Orthorhombic Eu3NbB7 from first principles

The starting structure is that of Tb3WB7 (Cmcm), with Tb replaced by Eu, and W replaced by Nb.

VASP relaxed the atoms and the lattice in PBE+U, with PBE PAW potentials (B, Nb_pv, Eu), a 520 eV cutoff, Gaussian smearing of 0.1 eV, U = 6 eV on Eu f and 7×7×3 k-points along the computed cell's own vectors. The spins are collinear and spin–orbit coupling is left out, so no moment has an orbital part. An atom's moment is the part within a sphere round it, so the atoms' moments needn't add up to the cell's. In a test, a search of spin orders like the one below ended with antiparallel spins for three in four known antiferromagnets, and with parallel ones for seven in eight ferromagnets.

Computing times, on virtual CPUs of a shared Intel Xeon server
Method | k-points | Work | Runs | Total CPU time
PBE+U (VASP) | 7×7×3 | 1 cell of 22 atoms, relaxed | 6 | 62 h
A total includes any relaxation, mostly from another method's geometry, and further runs for band edges, spin states, other properties or references, whose cells and meshes can differ.

A machine-learned potential finds that the relaxed structure, once disturbed, distorts and gains about 45 meV per atom or more. The PBE+U formation energy is against the pure elements, each relaxed by the same method, and has no fitted corrections. In a test on known compounds, such values lay typically 0.05 eV per atom from measured enthalpies, and over 0.18 in one case of ten. It doesn't show whether the crystal is stable against other compounds.

Net spin moment of the 22-atom cell: PBE+U gives 41.66 μB
Formation energy: PBE+U gives −0.065 eV/atom
Volume: PBE+U gives 13.44 Å³ per atom

In PBE+U the state given has parallel spins, and no gap or one of under 0.1 eV. Its spins started with sizes of 7 μB on Eu. The crystal was first relaxed from a start with parallel spins, and one other pattern of signs was then tried at that geometry. The first state is the one given. The other had antiparallel spins that cancel, and lay 5 meV per atom of Eu above it. So small a difference leaves the true order open. The relaxation kept the symmetry of the atoms and their starting spins. Any distortions of under 0.02 Å were then averaged out.

The crystal is orthorhombic (Cmcm). Its 22-atom cell in POSCAR format:
Eu3NbB7
1.0
-3.5816 0 0
-1.7908 8.4332 0
0 0 -9.7922
B Nb Eu
14 2 6
Direct
0.7265 0.5469 0.0323
0.2735 0.4531 0.9677
0.7265 0.5469 0.4677
0.2735 0.4531 0.5323
0.6374 0.7253 0.352
0.3626 0.2747 0.648
0.6374 0.7253 0.148
0.3626 0.2747 0.852
0.5243 0.9514 0.4056
0.4757 0.0486 0.5944
0.5243 0.9514 0.0944
0.4757 0.0486 0.9056
0.4709 0.0583 0.25
0.5291 0.9417 0.75
0.0566 0.8868 0.25
0.9434 0.1132 0.75
0.8936 0.2129 0.0669
0.1064 0.7871 0.9331
0.8936 0.2129 0.4331
0.1064 0.7871 0.5669
0.248 0.504 0.25
0.752 0.496 0.75

Spin moments in μB, in the same order of atoms:
PBE+U: −0.02 −0.02 −0.02 −0.02 −0.02 −0.02 −0.02 −0.02 −0.02 −0.02 −0.02 −0.02 −0.04 −0.04 −0.04 −0.04 6.61 6.61 6.61 6.61 6.65 6.65